Crystal record: CaZn4SeTe4 (Imm2)

CaZn4SeTe4 was built from MgZn4SeTe4 (Imm2; itself made from ZnTe by substitution) by replacing Mg by Ca.

The geometry is from r2SCAN (our DFT code, 500 eV cutoff) under symmetry constraints. Single-point runs followed with the hybrid HSE06 (VASP). Values from PBEsol (our DFT code) follow a separate relaxation.

Computing times, on virtual CPUs of a shared AMD EPYC server
Method | k-points | One run
r2SCAN (our DFT code) | 5×5×5 | 2.3 min on 1 CPU
PBEsol (our DFT code) | 5×5×5 | 96 s on 1 CPU
r2SCAN+D3(BJ) (our DFT code) | 5×5×5 | 70 s on 1 CPU
TASK (VASP) | 5×5×5 | not given
HSE06 (VASP) | 3×3×3 | not given
DD-RSH-CAM (our DFT code) | 3×3×3 | 2.1 min on 2 CPUs
One run is the wall time to compute the 10-atom cell from scratch, at fixed geometry with those k-points, plus any analysis of its bands, orbitals and charges, which differs between methods. One run of DD-RSH-CAM (our DFT code) leaves out the run for its permittivity.

A machine-learned potential finds that this structure, once disturbed, distorts and gains at least 21 meV per atom. Spin-orbit coupling is left out of the properties listed below, though the crystal holds Te.

Band gap (eV): r2SCAN gives 1.56, HSE06 gives 2.01, PBEsol gives 1.04
Formation energy (eV/atom): r2SCAN gives −0.776, PBEsol gives −0.588
Volume per atom (Å³): r2SCAN gives 29.93, PBEsol gives 29.20
Harmonic-mean electron mass (m_e): r2SCAN gives 0.155, PBEsol gives 0.119
Harmonic-mean hole mass (m_e): r2SCAN gives 0.68, PBEsol gives 0.61

In r2SCAN the gap is nearly direct; the valence edge is mainly Te p; the conduction edge is mainly Zn s and Te s.

At 0 K, r2SCAN finds a vibration that is very soft or unstable.

The crystal is orthorhombic (Imm2). Its primitive cell in fractional coordinates:
a, b, c = 4.339, 4.344, 16.171 Å; α, β, γ = 97.72°, 82.29°, 90°
Ca 0.703 0.297 0.594
Zn 0.0889 0.9111 0.8221
Zn 0.3167 0.6833 0.3667
Zn 0.898 0.102 0.204
Zn 0.4932 0.5068 0.0135
Se 0.8575 0.6425 0.2851
Te 0.6371 0.8629 0.7258
Te 0.2689 0.2311 0.4622
Te 0.4456 0.0544 0.1089
Te 0.0411 0.4589 0.9177